BaMgCu2 (R3m)

The starting structure is a calculated one from the Alexandria database (agm003171938).

We optimised the atoms and lattice with plane-wave r2SCAN in our DFT code, keeping the symmetry. For comparison we relaxed it with the hybrid HSE06 (our DFT code).

Computing times, on virtual CPUs of a shared AMD EPYC server
Method | k-points | One run
r2SCAN (our DFT code) | 9×9×9 | 52 s on 1 CPU
r2SCAN+D3(BJ) (GPAW) | 9×9×9 | not given
HSE06 (our DFT code) | 7×7×7 | 64 s on 4 CPUs
One run is the wall time to compute the 4-atom cell from scratch, at fixed geometry with those k-points, plus any analysis of its bands, orbitals and charges, which differs between methods.

The plasma energy is the unscreened one, from the bands' slopes on the Fermi surface, which was sampled on a fine grid of its own, and not on the k-mesh. It is not the plasmon's energy, which is shifted by transitions between bands. Among metals that have been measured, Drude fits to optical data mostly come within 10% of such values for simple and noble metals. They are up to about 40% lower for transition metals and their compounds, and lower still for strongly correlated ones. The mean over directions is a root mean square, and can be far from the value in any one direction: here the values in the basal plane and along c differ by a factor of up to 1.7. The resistivity is only the part that phonons cause in a perfect, ordered crystal, by the Boltzmann equation with harmonic phonons and no thermal expansion. In tests, half of 74 compounds measured 1.1 to 2 times r2SCAN's value, or 1.2 to 2.1 times PBEsol's, in part from their defects. A quarter measured more, carbides often several times as much, and a few about a third less than was computed. The mean over directions is the inverse of the mean conductivity, and is near a polycrystal's value. HSE06 tends to make a metal's bands too wide and its moments too large, so a GGA is often nearer to measurement.

The crystal is trigonal (R3m). Its primitive cell in extended XYZ format, in Å:
4
Lattice="2.1696 3.7578 0 -2.1696 3.7578 0 0 -2.5052 6.2016" pbc="T T T"
Mg 0 5.01 2.765
Cu 0 2.505 3.739
Cu 0 0 3.777
Ba 0 5.01 6.15

At 0 K, r2SCAN finds no imaginary vibration in a supercell of 256 atoms.

Property | Method and value
Formation energy (eV/atom) | r2SCAN gives 0.013, HSE06 gives −0.016
Volume per atom (Å³) | r2SCAN gives 25.28, HSE06 gives 26.02
Resistivity from phonons at 300 K (mean over directions), in μΩ cm | r2SCAN gives 27.3
Drude plasma energy (mean over directions), in eV | r2SCAN gives 4.36

It has no band gap in r2SCAN. It has none in HSE06 either.